Relaxed structures: YSc4GaN6

A uniaxial stress strained YSc4GaN6 along [100]. Positive strain is tensile. Indices refer to the conventional cell of the ordered crystal (P2/m). On the hexagonal axes of the simpler crystal in which Ga and Y aren't told apart, [100] is of the type <10-10>. The atoms and the rest of the lattice relaxed, so that the only stress is the imposed one.

YSc4GaN6 (P2/m), +1.5% uniaxial strain along [100], relaxed in r2SCAN (VASP):
{"group": "P2/m", "cell": {"a": 5.646, "b": 3.197, "c": 7.877, "beta": 91.21}, "sites": [["Ga", "1e", 0.5, 0.5, 0], ["N", "1c", 0, 0, 0.5], ["N", "1h", 0.5, 0.5, 0.5], ["N", "2m", 0.3522, 0, 0.8374], ["N", "2n", 0.1617, 0.5, 0.1816], ["Sc", "2m", 0.3335, 0, 0.3334], ["Sc", "2n", 0.1705, 0.5, 0.6629], ["Y", "1a", 0, 0, 0]]}

YSc4GaN6 (P2/m), +1.5% uniaxial strain along [100], relaxed in PBEsol (VASP):
{"group": "P2/m", "cell": {"a": 5.606, "b": 3.176, "c": 7.824, "beta": 91.28}, "sites": [["Ga", "1e", 0.5, 0.5, 0], ["N", "1c", 0, 0, 0.5], ["N", "1h", 0.5, 0.5, 0.5], ["N", "2m", 0.3519, 0, 0.8366], ["N", "2n", 0.1603, 0.5, 0.1825], ["Sc", "2m", 0.3329, 0, 0.3345], ["Sc", "2n", 0.1705, 0.5, 0.6633], ["Y", "1a", 0, 0, 0]]}

YSc4GaN6 (P2/m), +3% uniaxial strain along [100], relaxed in r2SCAN (VASP):
{"group": "P2/m", "cell": {"a": 5.73, "b": 3.186, "c": 7.864, "beta": 91.57}, "sites": [["Ga", "1e", 0.5, 0.5, 0], ["N", "1c", 0, 0, 0.5], ["N", "1h", 0.5, 0.5, 0.5], ["N", "2m", 0.353, 0, 0.8384], ["N", "2n", 0.1593, 0.5, 0.183], ["Sc", "2m", 0.3342, 0, 0.3329], ["Sc", "2n", 0.1699, 0.5, 0.6624], ["Y", "1a", 0, 0, 0]]}

YSc4GaN6 (P2/m), +3% uniaxial strain along [100], relaxed in PBEsol (VASP):
{"group": "P2/m", "cell": {"a": 5.689, "b": 3.166, "c": 7.808, "beta": 91.58}, "sites": [["Ga", "1e", 0.5, 0.5, 0], ["N", "1c", 0, 0, 0.5], ["N", "1h", 0.5, 0.5, 0.5], ["N", "2m", 0.3524, 0, 0.8375], ["N", "2n", 0.1583, 0.5, 0.1837], ["Sc", "2m", 0.3337, 0, 0.3339], ["Sc", "2n", 0.17, 0.5, 0.6628], ["Y", "1a", 0, 0, 0]]}

YSc4GaN6 (P2/m), +4.5% uniaxial strain along [100], relaxed in r2SCAN (VASP):
{"group": "P2/m", "cell": {"a": 5.814, "b": 3.176, "c": 7.853, "beta": 92.0}, "sites": [["Ga", "1e", 0.5, 0.5, 0], ["N", "1c", 0, 0, 0.5], ["N", "1h", 0.5, 0.5, 0.5], ["N", "2m", 0.3536, 0, 0.8394], ["N", "2n", 0.1572, 0.5, 0.1843], ["Sc", "2m", 0.3352, 0, 0.3324], ["Sc", "2n", 0.1691, 0.5, 0.662], ["Y", "1a", 0, 0, 0]]}

YSc4GaN6 (P2/m), +4.5% uniaxial strain along [100], relaxed in PBEsol (VASP):
{"group": "P2/m", "cell": {"a": 5.771, "b": 3.156, "c": 7.794, "beta": 91.97}, "sites": [["Ga", "1e", 0.5, 0.5, 0], ["N", "1c", 0, 0, 0.5], ["N", "1h", 0.5, 0.5, 0.5], ["N", "2m", 0.3529, 0, 0.8384], ["N", "2n", 0.1563, 0.5, 0.185], ["Sc", "2m", 0.3347, 0, 0.3333], ["Sc", "2n", 0.1692, 0.5, 0.6623], ["Y", "1a", 0, 0, 0]]}

YSc4GaN6 (P2/m), +4.5% uniaxial strain along [100], other dimensions held, relaxed in r2SCAN (VASP):
{"group": "P2/m", "cell": {"a": 5.813, "b": 3.207, "c": 7.894, "beta": 91.0}, "sites": [["Ga", "1e", 0.5, 0.5, 0], ["N", "1c", 0, 0, 0.5], ["N", "1h", 0.5, 0.5, 0.5], ["N", "2m", 0.3528, 0, 0.8384], ["N", "2n", 0.1595, 0.5, 0.1827], ["Sc", "2m", 0.3356, 0, 0.3314], ["Sc", "2n", 0.169, 0.5, 0.661], ["Y", "1a", 0, 0, 0]]}

YSc4GaN6 (P2/m), +4.5% uniaxial strain along [100], other dimensions held, relaxed in PBEsol (VASP):
{"group": "P2/m", "cell": {"a": 5.771, "b": 3.187, "c": 7.841, "beta": 91.1}, "sites": [["Ga", "1e", 0.5, 0.5, 0], ["N", "1c", 0, 0, 0.5], ["N", "1h", 0.5, 0.5, 0.5], ["N", "2m", 0.3523, 0, 0.8375], ["N", "2n", 0.1581, 0.5, 0.1836], ["Sc", "2m", 0.335, 0, 0.3325], ["Sc", "2n", 0.1689, 0.5, 0.6615], ["Y", "1a", 0, 0, 0]]}
